Relaxed structures: LaBiO4

In LaBiO4, every La atom was replaced by Y or Lu. Each began in the structure of LaBiO4, and the atoms and the lattice relaxed within its symmetry.

YBiO4 (C2/c), held on the lattice of LaBiO4, relaxed in r2SCAN:
{"group": "C2/c", "cell": {"a": 7.432, "b": 11.573, "c": 5.333, "beta": 128.96}, "sites": [["Bi", "4e", 0, 0.4058, 0.25], ["O", "8f", 0.1645, 0.29, 0.1548], ["O", "8f", 0.2359, 0.4675, 0.7395], ["Y", "4e", 0, 0.1463, 0.75]]}

YBiO4 (C2/c), held on the lattice of LaBiO4, relaxed in PBEsol:
{"group": "C2/c", "cell": {"a": 7.396, "b": 11.488, "c": 5.324, "beta": 128.98}, "sites": [["Bi", "4e", 0, 0.4052, 0.25], ["O", "8f", 0.166, 0.2879, 0.1548], ["O", "8f", 0.2386, 0.4687, 0.7431], ["Y", "4e", 0, 0.1455, 0.75]]}
